Trigonal Rh2AlIn from first principles

This crystal was derived from RhIn (Pm-3m) by making a 3 + 3 superlattice of In and Al (111) planes.

We optimised the atoms and lattice with plane-wave r2SCAN in VASP, keeping the symmetry. For comparison we relaxed it with PBEsol (Quantum ESPRESSO) and the machine-learned potential MACE-MPA-0.

Computing times, on virtual CPUs of a shared Intel Xeon server
Method | k-points | One run
r2SCAN (VASP) | 9×9×3 | not given
PBEsol (Quantum ESPRESSO) | 9×9×3 | 4 min on 8 CPUs
MACE-MPA-0 | n/a | under 1 s on 1 CPU
One run is the wall time to compute the 12-atom cell from scratch, at fixed geometry with those k-points, plus any analysis of its bands, orbitals and charges, which differs between methods.

The density of states is a broadened average over interpolated bands, and can be 20% or more from the value at the Fermi level itself.

Method | Formation energy (eV/atom) | Volume per atom (Å³) | Bulk modulus (GPa) | Density of states within 0.4 eV of E_F (states/eV per atom)
r2SCAN | −0.787 | 14.95 | n/a | 0.40
PBEsol | −0.711 | 14.79 | n/a | 0.42
MACE-MPA-0 | −0.729 | 15.33 | 164 | n/a

It has no band gap in r2SCAN, and the states at the Fermi level are mainly Rh d.

At 0 K, MACE-MPA-0 finds no imaginary vibration in a supercell of 48 atoms.

The crystal is trigonal, P-3m1 (No. 164), with a = 4.379 Å, c = 10.798 Å. Its sites are Rh 2c (0, 0, 0.2697), 2d (2/3, 1/3, 0.0962), 2d (1/3, 2/3, 0.4259); Al 2d (2/3, 1/3, 0.3420), 1b (0, 0, 1/2); In 2d (1/3, 2/3, 0.1746), 1a (0, 0, 0).